Relaxed structures: IrNi5Cu2Al8

In IrNi5Cu2Al8, every Ir atom was replaced by Co, Ru or Rh. Each began in the structure of IrNi5Cu2Al8, and the atoms and the lattice relaxed within its symmetry.

IrNi5Cu2Al8 (Cmmm), relaxed in PBE (SIESTA):
{"group": "Cmmm", "cell": {"a": 5.884, "b": 8.283, "c": 8.272}, "sites": [["Al", "4e", 0.25, 0.25, 0], ["Al", "4f", 0.25, 0.25, 0.5], ["Al", "8o", 0.2426, 0.5, 0.2459], ["Cu", "2a", 0, 0, 0], ["Cu", "2c", 0, 0.5, 0.5], ["Ir", "2d", 0, 0, 0.5], ["Ni", "2b", 0, 0.5, 0], ["Ni", "8n", 0, 0.2458, 0.2492]]}

CoNi5Cu2Al8 (Cmmm), relaxed in PBE (SIESTA):
{"group": "Cmmm", "cell": {"a": 5.805, "b": 8.227, "c": 8.234}, "sites": [["Al", "4e", 0.25, 0.25, 0], ["Al", "4f", 0.25, 0.25, 0.5], ["Al", "8o", 0.2496, 0.5, 0.2516], ["Co", "2d", 0, 0, 0.5], ["Cu", "2a", 0, 0, 0], ["Cu", "2c", 0, 0.5, 0.5], ["Ni", "2b", 0, 0.5, 0], ["Ni", "8n", 0, 0.2473, 0.2504]]}

RuNi5Cu2Al8 (Cmmm), relaxed in PBE (SIESTA):
{"group": "Cmmm", "cell": {"a": 5.821, "b": 8.306, "c": 8.311}, "sites": [["Al", "4e", 0.25, 0.25, 0], ["Al", "4f", 0.25, 0.25, 0.5], ["Al", "8o", 0.2444, 0.5, 0.2468], ["Cu", "2a", 0, 0, 0], ["Cu", "2c", 0, 0.5, 0.5], ["Ni", "2b", 0, 0.5, 0], ["Ni", "8n", 0, 0.2455, 0.2486], ["Ru", "2d", 0, 0, 0.5]]}

RhNi5Cu2Al8 (Cmmm), relaxed in PBE (SIESTA):
{"group": "Cmmm", "cell": {"a": 5.863, "b": 8.285, "c": 8.284}, "sites": [["Al", "4e", 0.25, 0.25, 0], ["Al", "4f", 0.25, 0.25, 0.5], ["Al", "8o", 0.2443, 0.5, 0.2466], ["Cu", "2a", 0, 0, 0], ["Cu", "2c", 0, 0.5, 0.5], ["Ni", "2b", 0, 0.5, 0], ["Ni", "8n", 0, 0.2471, 0.2487], ["Rh", "2d", 0, 0, 0.5]]}
